Relaxed structures: MoNiCuAl

The amount of Ga in MoNiCuAl was varied, by putting it in place of one Al atom in cells of 32 and 16 atoms. In each cell the atoms and the lattice relaxed.

MoNiCuAl (Pmmm), relaxed in PBEsol (VASP):
{"group": "Pmmm", "cell": {"a": 3.657, "b": 3.697, "c": 3.798}, "sites": [["Al", "1a", 0, 0, 0], ["Cu", "1f", 0.5, 0.5, 0], ["Mo", "1d", 0.5, 0, 0.5], ["Ni", "1g", 0, 0.5, 0.5]]}

MoNiCuAl (Pmmm), relaxed in r2SCAN (GPAW):
{"group": "Pmmm", "cell": {"a": 3.658, "b": 3.743, "c": 3.802}, "sites": [["Al", "1a", 0, 0, 0], ["Cu", "1f", 0.5, 0.5, 0], ["Mo", "1d", 0.5, 0, 0.5], ["Ni", "1g", 0, 0.5, 0.5]]}

Ga substituting for Al in MoNiCuAl (Pmmm), 12.5% Ga, relaxed in PBEsol (VASP):
{"group": "Fmmm", "cell": {"a": 7.591, "b": 14.605, "c": 14.826}, "sites": [["Al", "4b", 0, 0, 0.5], ["Al", "8c", 0, 0.25, 0.25], ["Al", "8h", 0, 0.2495, 0.5], ["Al", "8i", 0, 0, 0.2504], ["Cu", "16m", 0, 0.1254, 0.3756], ["Cu", "16m", 0, 0.1256, 0.1258], ["Ga", "4a", 0, 0, 0], ["Mo", "16k", 0.25, 0.1251, 0.25], ["Mo", "16o", 0.248, 0.1242, 0], ["Ni", "16j", 0.25, 0.25, 0.1244], ["Ni", "16n", 0.2476, 0, 0.3741]]}

Ga substituting for Al in MoNiCuAl (Pmmm), 25% Ga, relaxed in PBEsol (VASP):
{"group": "Immm", "cell": {"a": 7.291, "b": 7.428, "c": 7.588}, "sites": [["Al", "2b", 0, 0.5, 0.5], ["Al", "2c", 0, 0, 0.5], ["Al", "2d", 0, 0.5, 0], ["Cu", "8n", 0.2491, 0.247, 0.5], ["Ga", "2a", 0, 0, 0], ["Mo", "8m", 0.2482, 0, 0.2477], ["Ni", "8l", 0, 0.2533, 0.2518]]}

Ga substituting for Al in MoNiCuAl (Pmmm), 25% Ga, relaxed in r2SCAN (GPAW):
{"group": "Immm", "cell": {"a": 7.294, "b": 7.525, "c": 7.592}, "sites": [["Al", "2b", 0, 0.5, 0.5], ["Al", "2c", 0, 0, 0.5], ["Al", "2d", 0, 0.5, 0], ["Cu", "8n", 0.2488, 0.247, 0.5], ["Ga", "2a", 0, 0, 0], ["Mo", "8m", 0.2483, 0, 0.2477], ["Ni", "8l", 0, 0.2531, 0.2519]]}
